Relaxed structures: Al2CTe

One point defect at a time was put into Al2CTe: C vacancy; H interstitial. The perfect cell has 28 atoms. Its lattice was held, and the atoms relaxed.

A neutral C vacancy in Al2CTe (R3m), 28-atom cell, spin-polarized, relaxed in PBEsol (GPAW):
{"group": "R3", "cell": {"a": 9.596, "c": 19.977}, "sites": [["Al", "3a", 0, 0, 0.1698], ["Al", "3a", 0, 0, 0.5774], ["Al", "9b", 0.0409, 0.2338, 0.8342], ["Al", "9b", 0.0481, 0.241, 0.2831], ["Al", "9b", 0.1063, 0.726, 0.1725], ["Al", "9b", 0.1422, 0.7157, 0.6151], ["C", "9b", 0.0355, 0.2266, 0.1853], ["C", "9b", 0.1448, 0.7042, 0.5176], ["Te", "3a", 0, 0, 0.0243], ["Te", "9b", 0.0452, 0.221, 0.6853], ["Te", "9b", 0.1447, 0.7165, 0.0276]]}

A neutral H interstitial in Al2CTe (R3m), 28-atom cell, relaxed in PBEsol (GPAW):
29
Lattice="-5.2353 6.6591 -1.8135 4.1882 6.6591 -3.6271 -1.0471 -6.6591 -5.4406" pbc="T T T"
Al -1.01 2.695 -9.094
Al 0.458 0.292 -7.955
C -4.09 0.755 -7.255
C 2.262 0.759 -7.29
Al -4.115 2.7 -7.251
Te 0.035 -2.389 -7.228
Al 2.163 2.704 -7.249
Te -2.022 4.193 -7.238
Al -2.088 7.123 -7.209
C -0.042 7.426 -7.237
H -0.704 0.161 -5.925
Al -0.897 -6.167 -5.453
Al 1.078 7.134 -5.537
Te -3.117 -2.417 -5.407
Al -3.221 0.465 -5.36
Al -1.002 2.654 -5.415
Te 1.089 4.181 -5.421
C -3.133 7.394 -5.401
Te -1.024 10.913 -5.427
C -1.194 0.743 -5.098
C 0.041 7.408 -3.763
Te 0.053 -2.418 -3.63
Al -4.205 2.707 -3.607
Al 2.135 2.681 -3.583
Te -2.063 4.185 -3.615
Al -2.043 7.104 -3.634
Al 0.021 0.462 -3.452
Al -1.022 2.715 -1.762
C -1.023 0.769 -1.711
